Li2PbHfSe4 (Pmm2)

Li2PbHfSe4 was built from Li2PbTiSe4 (Pmm2; itself made from LiFeO2 by substitution) by replacing Ti by Hf.

The geometry is from PBEsol (VASP, 520 eV cutoff) under symmetry constraints. Single-point runs followed with revPBE (GPAW). Values from the machine-learned potential PET-OMat-S follow a separate relaxation.

Computing times, on virtual CPUs of a shared server
Method | k-points | One run
PBEsol (VASP) | 11×8×5 | not given
revPBE (GPAW) | 11×8×5 | 5.9 min on 2 CPUs
PET-OMat-S | n/a | under 1 s on 1 CPU
One run is the wall time to compute the 8-atom cell from scratch, at fixed geometry with those k-points, plus any analysis of its bands, orbitals and charges, which differs between methods.

Spin-orbit coupling is left out of the properties listed below, though the crystal holds Pb. In PBEsol, the valence edge lies off the points of symmetry and was only roughly located, which at times puts the hole mass 10% or more off.

The crystal is orthorhombic (Pmm2). Its primitive cell in POSCAR format:
Li2PbHfSe4
1.0
3.8848 0 0
0 5.399 0
0 0 8.7183
Li Hf Se Pb
2 1 4 1
Direct
0 0 0.0712
0.5 0.5 0.8665
0 0 0.6601
0.5 0 0.4522
0.5 0 0.8691
0 0.5 0.0997
0 0.5 0.644
0.5 0.5 0.3371

Hf has 6 Se at 2.66 to 2.70 Å; Pb has 6 Se at 2.84 to 3.31 Å.

At 0 K, PET-OMat-S finds it unstable, with imaginary vibration at the zone centre (down to 44i cm⁻¹).

Method | Band gap (eV) | Formation energy (eV/atom) | Volume per atom (Å³) | Harmonic-mean hole mass (m_e)
PBEsol | 0.38 | −1.031 | 22.86 | 0.46
PET-OMat-S | n/a | −1.044 | 24.40 | n/a
revPBE | 0.45 | n/a | n/a | 0.54

In PBEsol the gap is indirect; the valence edge is mainly Se p; the conduction edge is mainly Hf d.